Relaxed structures: Cu4Al3

One point defect at a time was put into Cu4Al3: Al vacancy; Al-on-Cu antisite (next to 6 Al and 8 Cu). The perfect cell has 28 atoms. Its lattice was held, and the atoms relaxed.

A neutral Al vacancy in Cu4Al3 (R-3), 28-atom cell, relaxed in r2SCAN:
27
Lattice="0 -6.337 -3.387 5.488 -3.1685 3.387 -5.488 -3.1685 3.387" pbc="T T T"
Cu 0.265 -6.214 -0.957
Cu 5.34 -9.418 -0.069
Al -2.167 -6.759 0.028
Al 1.441 -8.117 0.091
Al 0.817 -4.016 0.086
Cu 2.399 -5.869 0.765
Cu -1.562 -4.431 0.774
Cu 2.999 -9.983 0.87
Cu -0.955 -8.745 0.889
Cu -4.463 -7.371 0.941
Cu 1.585 -1.558 0.914
Al 4.019 -7.739 1.577
Cu -0.009 -6.374 1.636
Al 3.134 -3.548 1.717
Al -0.755 -2.161 1.7
Al 0.679 -10.51 1.81
Al -3.909 -5.006 1.767
Cu -1.831 -10.67 2.426
Cu -2.363 -7.019 2.511
Cu 1.66 -8.207 2.605
Cu 4.662 -5.434 2.556
Cu 0.762 -4.071 2.626
Cu -3.117 -2.714 2.623
Al 2.303 -5.897 3.34
Al -1.573 -4.652 3.304
Al -0.698 -8.655 3.392
Cu 0.016 -6.41 4.182

A neutral Al vacancy in Cu4Al3 (R-3), 28-atom cell, relaxed in PBEsol:
27
Lattice="0 -6.3287 -3.3826 5.4808 -3.1644 3.3826 -5.4808 -3.1644 3.3826" pbc="T T T"
Cu 0.301 -6.192 -0.964
Cu 5.319 -9.409 -0.069
Al -2.137 -6.747 0.039
Al 1.429 -8.096 0.106
Al 0.819 -4.005 0.099
Cu 2.408 -5.856 0.755
Cu -1.566 -4.406 0.759
Cu 2.968 -9.976 0.882
Cu -0.96 -8.749 0.88
Cu -4.43 -7.376 0.946
Cu 1.59 -1.527 0.916
Al 4.024 -7.742 1.559
Cu -0.005 -6.36 1.633
Al 3.127 -3.534 1.728
Al -0.75 -2.14 1.686
Al 0.663 -10.517 1.821
Al -3.909 -5.001 1.772
Cu -1.85 -10.636 2.412
Cu -2.358 -7.032 2.511
Cu 4.642 -5.437 2.544
Cu 1.672 -8.214 2.612
Cu 0.753 -4.048 2.639
Cu -3.107 -2.708 2.625
Al 2.281 -5.89 3.322
Al -1.574 -4.661 3.285
Al -0.686 -8.653 3.38
Cu 0.005 -6.416 4.173

A neutral Al-on-Cu antisite (next to 6 Al and 8 Cu) in Cu4Al3 (R-3), 28-atom cell, relaxed in r2SCAN:
{"group": "R-3", "cell": {"a": 10.976, "c": 10.161}, "sites": [["Al", "3a", 0, 0, 0], ["Al", "18f", 0.0472, 0.2381, 0.1645], ["Al", "18f", 0.0483, 0.2342, 0.6625], ["Cu", "3b", 0, 0, 0.5], ["Cu", "6c", 0, 0, 0.2478], ["Cu", "18f", 0.0475, 0.2394, 0.9145], ["Cu", "18f", 0.0501, 0.2427, 0.4138]]}

A neutral Al-on-Cu antisite (next to 6 Al and 8 Cu) in Cu4Al3 (R-3), 28-atom cell, relaxed in PBEsol:
{"group": "R-3", "cell": {"a": 10.962, "c": 10.148}, "sites": [["Al", "3a", 0, 0, 0], ["Al", "18f", 0.0471, 0.238, 0.1637], ["Al", "18f", 0.0487, 0.2337, 0.6614], ["Cu", "3b", 0, 0, 0.5], ["Cu", "6c", 0, 0, 0.2475], ["Cu", "18f", 0.0476, 0.2399, 0.9136], ["Cu", "18f", 0.0509, 0.244, 0.4129]]}
